TiFeIrAl (F-43m)

This crystal was built from TiFeIrGa (F-43m) by replacing Ga by Al.

Method
VASP relaxed the cell in HSE06, with PBE PAW potentials (Al, Ti_sv, Fe, Ir), a 450 eV cutoff, Gaussian smearing of 0.1 eV, 25% exact exchange screened at 0.2 1/Å, and energies, forces and stresses corrected to twice the k-points along each axis by r2SCAN's change. That geometry also served for RPA@r2SCAN (VASP). A copy was also relaxed with r2SCAN (VASP).

Computing times, on virtual CPUs of a shared Intel Xeon server
Method | k-points | One run
HSE06 (VASP) | 4×4×4 | not given
r2SCAN (VASP) | 10×10×10 | not given
rSCAN (GPAW) | 10×10×10 | 78 s on 2 CPUs
rMS-RPBEl (VASP) | 10×10×10 | not given
RPA@r2SCAN (VASP) | n/a | not given
One run is the wall time to compute the 4-atom cell from scratch, at fixed geometry with those k-points, plus any analysis of its bands, orbitals and charges, which differs between methods. Semilocal runs correct the energies, forces and stresses of HSE06 (VASP) for a coarse k-mesh, and a single run's time leaves them out. The RPA's time for a cell covers about twenty starts of its program, on the primitive cell and several k-meshes, which count as one run.

The properties listed below are for a state with no moment on Fe. Spin-orbit coupling is left out of the properties listed below, though the crystal holds Ir. The RPA's numerical error is about 5 meV per atom in a crystal with a clear gap and 15 in one without, or at times three times that, so it doesn't resolve smaller differences. Its formation energies count from magnetic elements whose own energies can be 0.1 to 0.2 eV per atom off. The HSE06 k-mesh is coarse, which can put its gap about 0.05 eV off.

Structure
data_TiFeIrAl
_symmetry_space_group_name_H-M 'F-43m'
_symmetry_Int_Tables_number 216
_cell_length_a 5.934
_cell_length_b 5.934
_cell_length_c 5.934
_cell_angle_alpha 90
_cell_angle_beta 90
_cell_angle_gamma 90
loop_
_atom_site_label
_atom_site_fract_x
_atom_site_fract_y
_atom_site_fract_z
Ti1 0 0 0
Fe1 0.25 0.25 0.25
Al1 0 0 0.5
Ir1 0.25 0.25 0.75

Properties
Band gap (eV): HSE06 gives 1.66, r2SCAN gives 0.59
Formation energy (eV/atom): HSE06 gives −0.803, r2SCAN gives −0.814, RPA@r2SCAN gives −0.815
Volume per atom (Å³): HSE06 gives 13.06, r2SCAN gives 13.16
Harmonic-mean hole mass (m_e): r2SCAN gives 0.35

In HSE06 the gap is indirect; the valence edge is mainly Ti d and Fe d. All-electron LDA in the program FLEUR disagrees on the band gap, giving 0.15 eV.

Stability
At 0 K, the machine-learned potential PET-OMat-S finds no imaginary vibration in a supercell of 32 atoms.